Magnetic moments of Rb3Mn8O17 (Cm)

The starting structure is that of K3Ti8O17 (Cm), with Ti replaced by Mn, and K replaced by Rb.

Method
VASP relaxed the atoms and the lattice in PBE+U, with PBE PAW potentials (O, Mn_pv, Rb_sv), a 520 eV cutoff, Gaussian smearing of 0.05 eV, U = 3.9 eV on Mn d and 6×6×2 k-points along the computed cell's own vectors. r2SCAN was run once at that geometry, with no U, from the same starting spins. The spins are collinear and spin–orbit coupling is left out, so no moment has an orbital part. An atom's moment is the part within a sphere round it, so the atoms' moments needn't add up to the cell's. In a test, such moments on V to Ni lay typically 0.2 to 0.4 μB from measured ordered moments. In a test, a search of spin orders like the one below ended with antiparallel spins for three in four known antiferromagnets, and with parallel ones for seven in eight ferromagnets.

Computing times, on virtual CPUs of a shared Intel Xeon server
Method | k-points | Work | Runs | Total CPU time
PBE+U (VASP) | 6×6×2 | 1 cell of 28 atoms, relaxed | 6 | 9.8 h
r2SCAN (VASP) | 6×6×2 | 1 cell of 28 atoms, fixed geometry | 1 | 5.4 h
A total includes any relaxation, mostly from another method's geometry, and further runs for band edges, spin states, other properties or references, whose cells and meshes can differ.

In a metal, r2SCAN tends to overstate moments. The PBE+U formation energy is against the pure elements, each relaxed by the same method but with no U on Mn. It includes the fitted corrections of Wang et al. (2021) that the Materials Project uses: −0.687 eV for each O and −1.668 eV for each Mn. In a test on known compounds, such values lay typically 0.05 eV per atom from measured enthalpies, and over 0.18 in one case of ten. It doesn't show whether the crystal is stable against other compounds.

Structure
The crystal is monoclinic (Cm). Its 28-atom cell in POSCAR format:
Rb3Mn8O17
1.0
0 -3.9678 0
-7.8784 1.9839 0.0719
1.2226 0 -11.6542
O Mn Rb
17 8 3
Direct
0.8359 0.6719 0.0736
0.1657 0.3314 0.928
0.7272 0.4544 0.5665
0.273 0.546 0.4336
0.6447 0.2894 0.08
0.3555 0.711 0.9201
0.6902 0.3805 0.317
0.3101 0.6202 0.6833
0.8876 0.7753 0.5445
0.1126 0.2252 0.4556
0.0007 0.0014 0.9994
0.8492 0.6984 0.2984
0.1502 0.3004 0.7009
0.7715 0.543 0.8214
0.2289 0.4578 0.1792
0.9286 0.8572 0.7831
0.0719 0.1438 0.2169
0.8348 0.6696 0.6797
0.1654 0.3309 0.3208
0.7552 0.5105 0.1731
0.245 0.4899 0.827
0.8835 0.767 0.9305
0.1167 0.2334 0.071
0.7962 0.5924 0.4283
0.2046 0.4093 0.5716
0.5538 0.1077 0.8282
0.4471 0.8942 0.1837
0.5069 0.0139 0.5232

Spin moments in μB, in the same order of atoms:
PBE+U: −0.17 −0.16 −0.12 −0.13 −0.22 −0.23 −0.16 −0.16 −0.08 −0.08 −0.13 −0.10 −0.09 −0.20 −0.20 −0.12 −0.13 3.34 3.34 3.43 3.43 3.50 3.48 3.33 3.34 0.00 0.00 0.00
r2SCAN: 0.08 0.10 −0.04 −0.04 −0.05 −0.06 −0.07 −0.07 0.04 0.04 0.09 0.04 0.04 −0.11 −0.11 0.03 0.02 3.03 3.03 3.03 3.02 3.11 3.10 3.04 3.05 0.00 0.00 0.00

Results
Property | Method and value
Net spin moment of the 28-atom cell | PBE+U gives 25.00 μB, r2SCAN gives 25.00 μB
Formation energy | PBE+U gives −1.822 eV/atom
Volume | PBE+U gives 13.00 Å³ per atom

In PBE+U the state given has parallel spins, and no gap or one of under 0.1 eV. Its spins started with sizes of 5 μB on Mn. The crystal was first relaxed from a start with parallel spins, and two other patterns of signs were then tried at that geometry. The first state is the one given. The nearest other had antiparallel spins that cancel, and lay 34 meV per atom of Mn above it. An order that wasn't tried may lie lower. The relaxation kept the symmetry of the atoms and their starting spins. Any distortions of under 0.02 Å were then averaged out.